Relaxed structures: TiPtSe3Te

In a sheet of TiPtSe3Te, a fraction x of the Se atoms was replaced by S. Every composition used one cell of 6 atoms with 3 of these sites, and the atoms and the in-plane lattice relaxed.

A sheet of TiPtSe3Te, relaxed in PBE (our DFT code):
6
Lattice="3.6857 0 0 0 6.1527 0 0 0 16.3976" pbc="T T F"
Se 0 4.03 6.49
Se 1.843 0.97 7.015
Ti 1.843 3.426 8.086
Pt 0 5.961 8.293
Te 0 2.054 9.77
Se 1.843 5.094 9.868

A sheet of TiPtSe2STe, relaxed in PBEsol (VASP):
6
Lattice="3.571 0 0 0 5.9893 0 0 0 16.3491" pbc="T T F"
Se 0 3.926 6.481
Se 1.786 0.956 7.029
Ti 1.786 3.366 8.11
Pt 0 5.771 8.307
S 1.786 4.956 9.748
Te 0 1.988 9.796

A sheet of TiPtSe2STe, relaxed in PBE (our DFT code):
6
Lattice="3.6449 0 0 0 6.1086 0 0 0 16.3491" pbc="T T F"
Se 0 3.994 6.485
Se 1.822 0.971 7.03
Ti 1.822 3.424 8.114
Pt 0 5.906 8.303
S 1.822 5.057 9.737
Te 0 2.028 9.802

A sheet of TiPtSeS2Te, relaxed in PBEsol (VASP):
6
Lattice="3.5314 0 0 0 5.9716 0 0 0 16.3073" pbc="T T F"
S 0 3.926 6.596
Se 1.766 0.953 6.96
Ti 1.766 3.37 8.043
Pt 0 5.749 8.265
S 1.766 4.927 9.719
Te 0 1.976 9.757

A sheet of TiPtSeS2Te, relaxed in PBE (our DFT code):
6
Lattice="3.6058 0 0 0 6.0868 0 0 0 16.3073" pbc="T T F"
S 0 3.988 6.603
Se 1.803 0.965 6.962
Ti 1.803 3.428 8.043
Pt 0 5.881 8.263
S 1.803 5.025 9.708
Te 0 2.016 9.761

A sheet of TiPtS3Te, relaxed in PBEsol (VASP):
6
Lattice="3.4701 0 0 0 5.8996 0 0 0 16.2654" pbc="T T F"
S 0 3.903 6.528
S 1.735 0.941 7.048
Ti 1.735 3.281 7.971
Pt 0 5.715 8.226
S 1.735 4.849 9.655
Te 0 1.96 9.78

A sheet of TiPtS3Te, relaxed in PBE (our DFT code):
6
Lattice="3.5396 0 0 0 6.0166 0 0 0 16.2654" pbc="T T F"
S 0 3.971 6.535
S 1.77 0.959 7.05
Ti 1.77 3.333 7.966
Pt 0 5.85 8.229
S 1.77 4.945 9.64
Te 0 2 9.79
